Relaxed structures: Nb3Ru

In Nb3Ru, every Nb atom was replaced by Ti, Ta or W. Each began in the structure of Nb3Ru, and the atoms and the lattice relaxed within its symmetry.

Nb3Ru (Fm-3m), relaxed in LDA (ABINIT):
{"group": "Fm-3m", "cell": {"a": 6.343}, "sites": [["Nb", "4a", 0, 0, 0], ["Nb", "8c", 0.25, 0.25, 0.25], ["Ru", "4b", 0, 0, 0.5]]}

Nb3Ru (Fm-3m), relaxed in OFR2 (VASP):
{"group": "Fm-3m", "cell": {"a": 6.396}, "sites": [["Nb", "4a", 0, 0, 0], ["Nb", "8c", 0.25, 0.25, 0.25], ["Ru", "4b", 0, 0, 0.5]]}

Ta3Ru (Fm-3m), relaxed in LDA (ABINIT):
{"group": "Fm-3m", "cell": {"a": 6.332}, "sites": [["Ru", "4b", 0, 0, 0.5], ["Ta", "4a", 0, 0, 0], ["Ta", "8c", 0.25, 0.25, 0.25]]}

Ta3Ru (Fm-3m), relaxed in OFR2 (VASP):
{"group": "Fm-3m", "cell": {"a": 6.406}, "sites": [["Ru", "4b", 0, 0, 0.5], ["Ta", "4a", 0, 0, 0], ["Ta", "8c", 0.25, 0.25, 0.25]]}

W3Ru (Fm-3m), relaxed in r2SCAN (VASP):
{"group": "Fm-3m", "cell": {"a": 6.279}, "sites": [["Ru", "4b", 0, 0, 0.5], ["W", "4a", 0, 0, 0], ["W", "8c", 0.25, 0.25, 0.25]]}

W3Ru (Fm-3m), relaxed in PBEsol (VASP):
{"group": "Fm-3m", "cell": {"a": 6.245}, "sites": [["Ru", "4b", 0, 0, 0.5], ["W", "4a", 0, 0, 0], ["W", "8c", 0.25, 0.25, 0.25]]}

W3Ru (Fm-3m), relaxed in LDA (ABINIT):
{"group": "Fm-3m", "cell": {"a": 6.201}, "sites": [["Ru", "4b", 0, 0, 0.5], ["W", "4a", 0, 0, 0], ["W", "8c", 0.25, 0.25, 0.25]]}

W3Ru (Fm-3m), relaxed in OFR2 (VASP):
{"group": "Fm-3m", "cell": {"a": 6.252}, "sites": [["Ru", "4b", 0, 0, 0.5], ["W", "4a", 0, 0, 0], ["W", "8c", 0.25, 0.25, 0.25]]}

W3Ru (Fm-3m), relaxed in r2SCAN+rVV10 (VASP):
{"group": "Fm-3m", "cell": {"a": 6.267}, "sites": [["Ru", "4b", 0, 0, 0.5], ["W", "4a", 0, 0, 0], ["W", "8c", 0.25, 0.25, 0.25]]}

W3Ru (Fm-3m), held on the lattice of Nb3Ru, relaxed in r2SCAN (VASP):
{"group": "Fm-3m", "cell": {"a": 6.429}, "sites": [["Ru", "4b", 0, 0, 0.5], ["W", "4a", 0, 0, 0], ["W", "8c", 0.25, 0.25, 0.25]]}

W3Ru (Fm-3m), held on the lattice of Nb3Ru, relaxed in PBEsol (VASP):
{"group": "Fm-3m", "cell": {"a": 6.378}, "sites": [["Ru", "4b", 0, 0, 0.5], ["W", "4a", 0, 0, 0], ["W", "8c", 0.25, 0.25, 0.25]]}

W3Ru (Fm-3m), held on the lattice of Nb3Ru, relaxed in LDA (ABINIT):
{"group": "Fm-3m", "cell": {"a": 6.343}, "sites": [["Ru", "4b", 0, 0, 0.5], ["W", "4a", 0, 0, 0], ["W", "8c", 0.25, 0.25, 0.25]]}

W3Ru (Fm-3m), held on the lattice of Nb3Ru, relaxed in OFR2 (VASP):
{"group": "Fm-3m", "cell": {"a": 6.396}, "sites": [["Ru", "4b", 0, 0, 0.5], ["W", "4a", 0, 0, 0], ["W", "8c", 0.25, 0.25, 0.25]]}

W3Ru (Fm-3m), held on the lattice of Nb3Ru, relaxed in r2SCAN+rVV10 (VASP):
{"group": "Fm-3m", "cell": {"a": 6.417}, "sites": [["Ru", "4b", 0, 0, 0.5], ["W", "4a", 0, 0, 0], ["W", "8c", 0.25, 0.25, 0.25]]}
